Ti5V3Si8 (Cmmm)

The starting structure is that of TiSi (Pmm2), with 3/8 of the Ti replaced by V in one ordered arrangement.

How was it computed?
VASP relaxed the cell in r2SCAN, with PBE PAW potentials (Si, Ti_sv, V_sv), a 500 eV cutoff, Gaussian smearing of 0.1 eV. That geometry also served for LDA (GPAW). A copy was also relaxed with PBEsol (Quantum ESPRESSO).

Computing times, on virtual CPUs of a shared Intel Xeon server
Method | k-points | One run
r2SCAN (VASP) | 4×4×9 | not given
r2SCAN (GPAW) | 4×4×9 | 24 min on 8 CPUs
PBEsol (Quantum ESPRESSO) | 4×4×9 | not given
LDA (GPAW) | 4×4×9 | 9 min on 2 CPUs
rSCAN (Quantum ESPRESSO) | 4×4×9 | not given
One run is the wall time to compute the 16-atom cell from scratch, at fixed geometry with those k-points, plus any analysis of its bands, orbitals and charges, which differs between methods.

The density of states is a broadened average over interpolated bands, and can be 20% or more from the value at the Fermi level itself.

Where are the atoms?
{"space_group": "Cmmm (No. 65)", "abc_angstrom": [8.458, 14.959, 3.495], "angles": [90, 90, 90], "sites": [["Si", "4i", 0, 0.377, 0], ["Si", "4i", 0, 0.1201, 0], ["Si", "8q", 0.2465, 0.1209, 0.5], ["Ti", "4e", 0.25, 0.25, 0], ["Ti", "4j", 0, 0.2503, 0.5], ["Ti", "2c", 0, 0.5, 0.5], ["V", "2d", 0, 0, 0.5], ["V", "4g", 0.2455, 0, 0]]}

What is known of its stability?
At 0 K, local-orbital PBEsol in the program SIESTA finds no imaginary vibration at the zone centre.

What does the calculation predict?
Method | Formation energy (eV/atom) | Volume per atom (Å³) | Density of states within 0.4 eV of E_F (states/eV per atom)
r2SCAN | −0.432 | 13.82 | 0.62
PBEsol | −0.519 | 13.57 | 0.68
LDA | n/a | n/a | 0.71

It has no band gap in r2SCAN, and the states at the Fermi level are mainly Ti d and V d. The machine-learned potential SevenNet-0 has no result, as it relaxes the parent to another structure.